Relaxed structures: TaMo2N3

One point defect at a time was put into TaMo2N3: N vacancy (site 3 of 4); Mo-on-Ta antisite. The perfect cell has 24 atoms. Its lattice was held, and the atoms relaxed.

A neutral N vacancy (site 3 of 4) in TaMo2N3 (Pmm2), 24-atom cell, relaxed in PBE (VASP):
23
Lattice="-5.8052 0 0 2.9026 0 5.0288 0 8.6038 0" pbc="T T T"
Mo 0 8.573 0.024
N 0 1.356 1.693
N -2.903 1.456 1.663
N -2.903 4.296 1.683
N 0 4.301 1.676
N -2.903 7.195 1.661
Mo -1.468 0.003 2.544
Mo 1.468 0.003 2.544
Ta -1.45 2.855 2.516
Ta 1.45 2.855 2.516
Ta -1.44 5.774 2.505
Ta 1.44 5.774 2.505
N -1.443 1.461 4.211
N 1.443 1.461 4.211
N -1.443 4.297 4.173
N 1.443 4.297 4.173
N -1.479 7.176 4.199
N 1.479 7.176 4.199
Mo 0 0.001 5.015
Mo -2.903 2.854 5.014
Mo 0 2.861 5.021
Mo -2.903 5.722 4.995
Mo 0 5.732 5.011

A neutral Mo-on-Ta antisite in TaMo2N3 (Pmm2), 24-atom cell, relaxed in PBE (VASP):
24
Lattice="-5.8052 0 0 2.9026 0 5.0288 0 8.6038 0" pbc="T T T"
N -2.908 1.444 1.685
N 0.005 1.444 1.685
N -2.895 4.298 1.693
N -0.007 4.298 1.693
N -2.902 7.164 1.664
N 0 7.164 1.664
Ta -1.451 2.85 2.525
Ta 1.451 2.868 2.518
Ta -1.451 5.755 2.511
Mo 1.451 5.757 2.54
Mo -1.451 8.603 2.54
Mo 1.451 8.587 2.562
N -1.451 1.43 4.201
N 1.451 1.458 4.189
N -1.451 4.311 4.177
N 1.451 4.293 4.183
N -1.451 7.161 4.192
N 1.451 7.162 4.2
Mo 0.016 2.869 5.023
Mo 2.887 2.869 5.023
Mo -2.906 5.734 5.009
Mo 0.003 5.734 5.009
Mo 0.028 8.601 4.985
Mo 2.875 8.601 4.985
